Magnetic moments of CsTlCoO2 (Cccm)

The starting structure is that of KNaMnO2 (Cccm), with Mn replaced by Co, K replaced by Cs, and Na replaced by Tl.

Method
VASP relaxed the atoms and the lattice in PBE+U, with PBE PAW potentials (O, Co, Cs_sv, Tl_d), a 520 eV cutoff, Gaussian smearing of 0.05 eV, U = 3.32 eV on Co d and 3×3×4 k-points along the computed cell's own vectors. r2SCAN was run once at that geometry, with no U, from the same starting spins. The spins are collinear and spin–orbit coupling is left out, so no moment has an orbital part. An atom's moment is the part within a sphere round it, so the atoms' moments needn't add up to the cell's. In a test, such moments on V to Ni lay typically 0.2 to 0.4 μB from measured ordered moments. In a test, a search of spin orders like the one below ended with antiparallel spins for three in four known antiferromagnets, and with parallel ones for seven in eight ferromagnets.

Computing times, on virtual CPUs of a shared Intel Xeon server
Method | k-points | Work | Runs | Total CPU time
PBE+U (VASP) | 3×3×4 | 1 cell of 20 atoms, relaxed | 7 | 4.4 h
r2SCAN (VASP) | 3×3×4 | 1 cell of 20 atoms, fixed geometry | 1 | 2.4 h
A total includes any relaxation, mostly from another method's geometry, and further runs for band edges, spin states, other properties or references, whose cells and meshes can differ.

A machine-learned potential finds that the relaxed structure, once disturbed, distorts and gains about 102 meV per atom or more. The atoms moved far, or the cell changed much in shape, as it relaxed. So its bonds may not be those of the starting structure. In a metal, r2SCAN tends to overstate moments. The PBE+U formation energy is against the pure elements, each relaxed by the same method but with no U on Co. It includes the fitted corrections of Wang et al. (2021) that the Materials Project uses: −0.687 eV for each O and −1.638 eV for each Co. In a test on known compounds, such values lay typically 0.05 eV per atom from measured enthalpies, and over 0.18 in one case of ten. It doesn't show whether the crystal is stable against other compounds.

Structure
The crystal is orthorhombic (Cccm). Its 20-atom cell in POSCAR format:
CsTlCoO2
1.0
5.1236 -5.8687 0
5.1236 5.8687 0
0 0 6.7338
O Co Cs Tl
8 4 4 4
Direct
0.2153 0.7847 0.25
0.2153 0.7847 0.75
0.7847 0.2153 0.75
0.7847 0.2153 0.25
0.5905 0.8516 0
0.4095 0.1484 0
0.8516 0.5905 0.5
0.1484 0.4095 0.5
0.3364 0.8749 0
0.8749 0.3364 0.5
0.6636 0.1251 0
0.1251 0.6636 0.5
0.5 0 0.5
0 0.5 0
0.5 0.5 0.75
0.5 0.5 0.25
0.8525 0.8525 0.75
0.1475 0.1475 0.75
0.8525 0.8525 0.25
0.1475 0.1475 0.25

Spin moments in μB, in the same order of atoms:
PBE+U: 0.00 0.00 0.00 0.00 −0.01 0.01 −0.01 0.01 2.60 2.60 −2.60 −2.60 0.00 0.00 0.00 0.00 0.01 −0.01 0.01 −0.01
r2SCAN: 0.00 0.00 0.00 0.00 0.00 0.00 0.00 0.00 2.54 2.54 −2.54 −2.54 0.00 0.00 0.00 0.00 0.01 −0.01 0.01 −0.01

Results
Property | Method and value
Net spin moment of the 20-atom cell | PBE+U gives 0.00 μB, r2SCAN gives 0.01 μB
Formation energy | PBE+U gives −1.031 eV/atom
Volume | PBE+U gives 20.25 Å³ per atom

In PBE+U the state given has antiparallel spins that cancel, and no gap or one of under 0.1 eV. Its spins started with sizes of 4 μB on Co. The crystal was first relaxed from a start with parallel spins, and two other patterns of signs were then tried at that geometry. The lower lay 30 meV per atom of Co below the first state, so it was relaxed in its turn and is the one given. The first had parallel spins, with a net moment of 12.06 μB for this cell. An order that wasn't tried may lie lower. The relaxation kept the symmetry of the atoms and their starting spins. Any distortions of under 0.02 Å were then averaged out.